Relaxed structures: GaAlNP

Shear strain was applied to GaAlNP between [010] and [100]. The strain is the decrease of the right angle between them, in hundredths of a radian. Indices refer to the conventional cell of the ordered crystal (Pm). On the hexagonal axes of the simpler crystal in which Al and Ga aren't told apart, [010] is of the type <11-20> and [100] is of the type <0001>. Only the atoms relaxed in the strained cells.

GaAlNP (Pm), relaxed in PBE (CP2K):
{"group": "Pm", "cell": {"a": 5.858, "b": 3.506, "c": 6.125, "beta": 90.15}, "sites": [["Al", "1a", 0.9506, 0, 0.6726], ["Al", "1b", 0.544, 0.5, 0.8339], ["Ga", "1a", 0.528, 0, 0.3254], ["Ga", "1b", 0.9648, 0.5, 0.1617], ["N", "1a", 0.6287, 0, 0.6815], ["N", "1b", 0.6235, 0.5, 0.1549], ["P", "1a", 0.1243, 0, 0.3416], ["P", "1b", 0.1362, 0.5, 0.8284]]}

GaAlNP (Pm), +2.25% shear strain between [010] and [100], relaxed in PBEsol (VASP):
8
Lattice="0.0654 5.8154 0.001 3.4727 0.0391 0 -0.0002 -0.0201 -6.0353" pbc="T T T"
P 1.716 0.792 -5.002
Al 1.789 3.162 -5.037
N 0.05 3.624 -4.087
Al 3.525 5.547 -4.043
P 3.465 0.774 -2.042
Ga 0.053 3.082 -1.988
N 1.789 3.647 -0.958
Ga 1.799 5.617 -0.978

GaAlNP (Pm), +2.25% shear strain between [010] and [100], relaxed in PBE (CP2K):
8
Lattice="0.066 5.8585 -0.0023 3.5056 0.0394 0 -0.0002 -0.0168 -6.1248" pbc="T T T"
P 1.735 0.804 -5.075
Al 1.803 3.192 -5.108
N 0.049 3.672 -4.175
Al 3.56 5.598 -4.122
P 3.499 0.762 -2.093
Ga 0.05 3.088 -1.994
Ga 1.817 5.669 -0.993
N 1.804 3.67 -0.949

GaAlNP (Pm), +4.5% shear strain between [010] and [100], relaxed in PBEsol (VASP):
8
Lattice="0.1307 5.8154 0.001 3.4727 0.0782 0 -0.0004 -0.0201 -6.0353" pbc="T T T"
P 1.694 0.812 -5.004
Al 1.841 3.18 -5.036
N 0.099 3.625 -4.085
Al 3.575 5.587 -4.044
P 3.458 0.814 -2.044
Ga 0.105 3.081 -1.988
N 1.841 3.666 -0.956
Ga 1.863 5.636 -0.979

GaAlNP (Pm), +4.5% shear strain between [010] and [100], relaxed in PBE (CP2K):
8
Lattice="0.132 5.8585 -0.0023 3.5056 0.0788 0 -0.0004 -0.0168 -6.1248" pbc="T T T"
P 1.715 0.824 -5.077
Al 1.854 3.211 -5.108
N 0.098 3.673 -4.172
Al 3.612 5.639 -4.122
P 3.493 0.802 -2.093
Ga 0.104 3.088 -1.996
Ga 1.881 5.687 -0.994
N 1.857 3.688 -0.947

GaAlNP (Pm), +6.75% shear strain between [010] and [100], relaxed in PBEsol (VASP):
8
Lattice="0.1961 5.8154 0.001 3.4727 0.1173 0 -0.0006 -0.0201 -6.0353" pbc="T T T"
P 1.675 0.833 -5.008
Al 1.894 3.198 -5.034
N 0.149 3.625 -4.081
Al 3.629 5.627 -4.046
P 3.45 0.854 -2.047
Ga 0.157 3.081 -1.987
N 1.893 3.684 -0.953
Ga 1.925 5.655 -0.981

GaAlNP (Pm), +6.75% shear strain between [010] and [100], relaxed in PBE (CP2K):
8
Lattice="0.198 5.8585 -0.0023 3.5056 0.1182 0 -0.0006 -0.0168 -6.1248" pbc="T T T"
P 1.696 0.845 -5.081
Al 1.904 3.229 -5.106
N 0.147 3.674 -4.167
Al 3.665 5.679 -4.123
P 3.488 0.842 -2.096
Ga 0.156 3.087 -1.995
Ga 1.946 5.706 -0.996
N 1.909 3.707 -0.944
